Relaxed structures: Ag2HgS2

In Ag2HgS2, every Hg atom was replaced by Mg, Cu, Zn or Cd. Each began in the structure of Ag2HgS2, and the atoms and the lattice relaxed within its symmetry.

Ag2HgS2 (P21/c), relaxed in PBEsol (VASP):
{"group": "P2_1/c", "cell": {"a": 4.09, "b": 7.875, "c": 6.472, "beta": 109.09}, "sites": [["Ag", "4e", 0.3852, 0.6509, 0.0941], ["Hg", "2a", 0, 0, 0], ["S", "4e", 0.1986, 0.1276, 0.725]]}

Ag2HgS2 (P21/c), relaxed in SOGGA (VASP):
{"group": "P2_1/c", "cell": {"a": 4.053, "b": 7.902, "c": 6.331, "beta": 108.22}, "sites": [["Ag", "4e", 0.3851, 0.6517, 0.0927], ["Hg", "2a", 0, 0, 0], ["S", "4e", 0.2034, 0.129, 0.7207]]}

Ag2HgS2 (P21/c), relaxed in r2SCAN (VASP):
{"group": "P2_1/c", "cell": {"a": 4.132, "b": 7.928, "c": 6.727, "beta": 109.5}, "sites": [["Ag", "4e", 0.3818, 0.6488, 0.0967], ["Hg", "2a", 0, 0, 0], ["S", "4e", 0.1911, 0.1268, 0.7345]]}

Ag2HgS2 (P21/c), relaxed in vdW-DF (SIESTA):
{"group": "P2_1/c", "cell": {"a": 4.263, "b": 8.204, "c": 6.912, "beta": 108.84}, "sites": [["Ag", "4e", 0.375, 0.6524, 0.0911], ["Hg", "2a", 0, 0, 0], ["S", "4e", 0.1967, 0.126, 0.7334]]}

Ag2MgS2 (P21/c), unstable to distortion according to a learned potential, relaxed in vdW-DF (SIESTA):
{"group": "P2_1/c", "cell": {"a": 3.752, "b": 8.364, "c": 7.882, "beta": 117.93}, "sites": [["Ag", "4e", 0.1484, 0.6269, 0.9182], ["Mg", "2a", 0, 0, 0], ["S", "4e", 0.313, 0.6176, 0.2896]]}

Ag2CuS2 (P21/c), relaxed in vdW-DF (SIESTA):
{"group": "P2_1/c", "cell": {"a": 3.57, "b": 8.649, "c": 6.936, "beta": 108.81}, "sites": [["Ag", "4e", 0.1379, 0.6799, 0.8892], ["Cu", "2a", 0, 0, 0], ["S", "4e", 0.3468, 0.5613, 0.2661]]}

Ag2ZnS2 (P21/c), unstable to distortion according to a learned potential, relaxed in vdW-DF (SIESTA):
{"group": "P2_1/c", "cell": {"a": 4.053, "b": 8.085, "c": 6.954, "beta": 110.29}, "sites": [["Ag", "4e", 0.3706, 0.6495, 0.0964], ["S", "4e", 0.1838, 0.1179, 0.7572], ["Zn", "2a", 0, 0, 0]]}

Ag2CdS2 (P21/c), unstable to distortion according to a learned potential, relaxed in SOGGA (VASP):
{"group": "P2_1/c", "cell": {"a": 4.007, "b": 7.843, "c": 6.508, "beta": 110.52}, "sites": [["Ag", "4e", 0.3788, 0.6508, 0.0839], ["Cd", "2a", 0, 0, 0], ["S", "4e", 0.2195, 0.1255, 0.7273]]}

Ag2CdS2 (P21/c), unstable to distortion according to a learned potential, relaxed in r2SCAN (VASP):
{"group": "P2_1/c", "cell": {"a": 4.083, "b": 7.751, "c": 7.149, "beta": 114.25}, "sites": [["Ag", "4e", 0.3674, 0.6358, 0.1004], ["Cd", "2a", 0, 0, 0], ["S", "4e", 0.1967, 0.1305, 0.7495]]}

Ag2CdS2 (P21/c), unstable to distortion according to a learned potential, relaxed in vdW-DF (SIESTA):
{"group": "P2_1/c", "cell": {"a": 4.157, "b": 8.197, "c": 7.204, "beta": 112.33}, "sites": [["Ag", "4e", 0.3716, 0.643, 0.0965], ["Cd", "2a", 0, 0, 0], ["S", "4e", 0.2032, 0.1244, 0.7458]]}
